Relaxed structures: FePd4Ni4

Biaxial strain was applied to FePd4Ni4 in the (110) plane. Positive strain is tensile. Indices refer to the conventional cell of the ordered crystal (I4/mmm). The atoms and the rest of the lattice relaxed, so that the only stress is the imposed one.

FePd4Ni4 (I4/mmm), spin-polarized, relaxed in r2SCAN (VASP):
{"group": "I4/mmm", "cell": {"a": 7.982, "c": 3.633}, "sites": [["Fe", "2a", 0, 0, 0], ["Ni", "8i", 0, 0.3449, 0], ["Pd", "8h", 0.1658, 0.1658, 0.5]]}

FePd4Ni4 (I4/mmm), -3% biaxial strain in the (110) plane, spin-polarized, relaxed in r2SCAN (VASP):
{"group": "Fmmm", "cell": {"a": 3.524, "b": 10.949, "c": 11.705}, "sites": [["Fe", "4a", 0, 0, 0], ["Ni", "16m", 0, 0.1732, 0.1726], ["Pd", "8h", 0, 0.1639, 0.5], ["Pd", "8i", 0, 0, 0.3338]]}

FePd4Ni4 (I4/mmm), -3% biaxial strain in the (110) plane, spin-polarized, relaxed in PBEsol (VASP):
{"group": "Fmmm", "cell": {"a": 3.516, "b": 10.814, "c": 11.564}, "sites": [["Fe", "4a", 0, 0, 0], ["Ni", "16m", 0, 0.1724, 0.1715], ["Pd", "8h", 0, 0.164, 0.5], ["Pd", "8i", 0, 0, 0.3337]]}

FePd4Ni4 (I4/mmm), -1.5% biaxial strain in the (110) plane, spin-polarized, relaxed in r2SCAN (VASP):
{"group": "Fmmm", "cell": {"a": 3.578, "b": 11.119, "c": 11.495}, "sites": [["Fe", "4a", 0, 0, 0], ["Ni", "16m", 0, 0.1728, 0.1725], ["Pd", "8h", 0, 0.1648, 0.5], ["Pd", "8i", 0, 0, 0.334]]}

FePd4Ni4 (I4/mmm), -1.5% biaxial strain in the (110) plane, spin-polarized, relaxed in PBEsol (VASP):
{"group": "Fmmm", "cell": {"a": 3.571, "b": 10.981, "c": 11.356}, "sites": [["Fe", "4a", 0, 0, 0], ["Ni", "16m", 0, 0.1719, 0.1713], ["Pd", "8h", 0, 0.1649, 0.5], ["Pd", "8i", 0, 0, 0.3339]]}

FePd4Ni4 (I4/mmm), +1.5% biaxial strain in the (110) plane, spin-polarized, relaxed in r2SCAN (VASP):
{"group": "Fmmm", "cell": {"a": 3.687, "b": 11.071, "c": 11.457}, "sites": [["Fe", "4a", 0, 0, 0], ["Ni", "16m", 0, 0.1725, 0.172], ["Pd", "8h", 0, 0.1654, 0.5], ["Pd", "8i", 0, 0, 0.3331]]}

FePd4Ni4 (I4/mmm), +1.5% biaxial strain in the (110) plane, spin-polarized, relaxed in PBEsol (VASP):
{"group": "Fmmm", "cell": {"a": 3.679, "b": 10.934, "c": 11.316}, "sites": [["Fe", "4a", 0, 0, 0], ["Ni", "16m", 0, 0.1715, 0.1708], ["Pd", "8h", 0, 0.1655, 0.5], ["Pd", "8i", 0, 0, 0.3331]]}

FePd4Ni4 (I4/mmm), +3% biaxial strain in the (110) plane, spin-polarized, relaxed in r2SCAN (VASP):
{"group": "Fmmm", "cell": {"a": 3.742, "b": 10.852, "c": 11.627}, "sites": [["Fe", "4a", 0, 0, 0], ["Ni", "16m", 0, 0.1727, 0.1715], ["Pd", "8h", 0, 0.165, 0.5], ["Pd", "8i", 0, 0, 0.3319]]}

FePd4Ni4 (I4/mmm), +3% biaxial strain in the (110) plane, spin-polarized, relaxed in PBEsol (VASP):
{"group": "Fmmm", "cell": {"a": 3.734, "b": 10.717, "c": 11.483}, "sites": [["Fe", "4a", 0, 0, 0], ["Ni", "16m", 0, 0.1718, 0.1701], ["Pd", "8h", 0, 0.1651, 0.5], ["Pd", "8i", 0, 0, 0.332]]}

FePd4Ni4 (I4/mmm), +3% biaxial strain in the (110) plane, other dimensions held, spin-polarized, relaxed in r2SCAN (VASP):
{"group": "Fmmm", "cell": {"a": 3.742, "b": 11.288, "c": 11.627}, "sites": [["Fe", "4a", 0, 0, 0], ["Ni", "16m", 0, 0.1727, 0.1723], ["Pd", "8h", 0, 0.1654, 0.5], ["Pd", "8i", 0, 0, 0.3332]]}

FePd4Ni4 (I4/mmm), +3% biaxial strain in the (110) plane, other dimensions held, spin-polarized, relaxed in PBEsol (VASP):
{"group": "Fmmm", "cell": {"a": 3.734, "b": 11.149, "c": 11.483}, "sites": [["Fe", "4a", 0, 0, 0], ["Ni", "16m", 0, 0.1716, 0.171], ["Pd", "8h", 0, 0.1654, 0.5], ["Pd", "8i", 0, 0, 0.3334]]}
